Tetragonal Ta8Re from first principles

This crystal was modelled from Nb8Mo (I4/mmm) by replacing Mo by Re, then replacing Nb by Ta.

We optimised the atoms and lattice with plane-wave PBEsol, keeping the symmetry. For comparison we relaxed it with the hybrid HSE06, the machine-learned potential PET-OMat-S and r2SCAN.

Computing times, on virtual CPUs of a shared AMD EPYC server
Method | k-points | One run
PBEsol | 9×9×9 | 45 s on 1 CPU
r2SCAN | 9×9×9 | 42 s on 1 CPU
HSE06 | 9×9×9 | 44 s on 16 CPUs
HSE12s | 9×9×9 | 43 s on 16 CPUs
PET-OMat-S | n/a | under 1 s on 1 CPU
One run is the wall time to compute the 9-atom cell from scratch, at fixed geometry with those k-points, plus any analysis of its bands, orbitals and charges, which differs between methods.

HSE06 tends to make a metal's bands too wide and its moments too large, so a GGA is often nearer to measurement. The density of states is a broadened average over interpolated bands, and can be 20% or more from the value at the Fermi level itself.

Tetragonal, I4/mmm (No. 139), with a = 9.796 Å, c = 3.231 Å
Ta 8h (0.338, 0.338, 0), 8i (0, 0.334, 0)
Re 2a (0, 0, 0)

Property | PBEsol | HSE06 | PET-OMat-S | r2SCAN
Formation energy (eV/atom) | −0.097 | −0.148 | −0.106 | −0.116
Volume per atom (Å³) | 17.22 | 17.64 | 17.80 | 17.59
Bulk modulus (GPa) | 225 | n/a | 202 | 219
Density of states at E_F (states/eV per atom) | 1.03 | 0.79 | n/a | 1.00
Shear modulus (GPa) | 77 | n/a | 50 | 83
Debye temperature from elasticity (K) | 272 | n/a | 222 | 283
Highest phonon at Γ (cm⁻¹) | 166 | n/a | 156 | 168

It has no band gap in PBEsol, and the states at the Fermi level are mainly Ta d. It has none in HSE06 or HSE12s either.

At 0 K, PBEsol finds no imaginary vibration at the zone centre.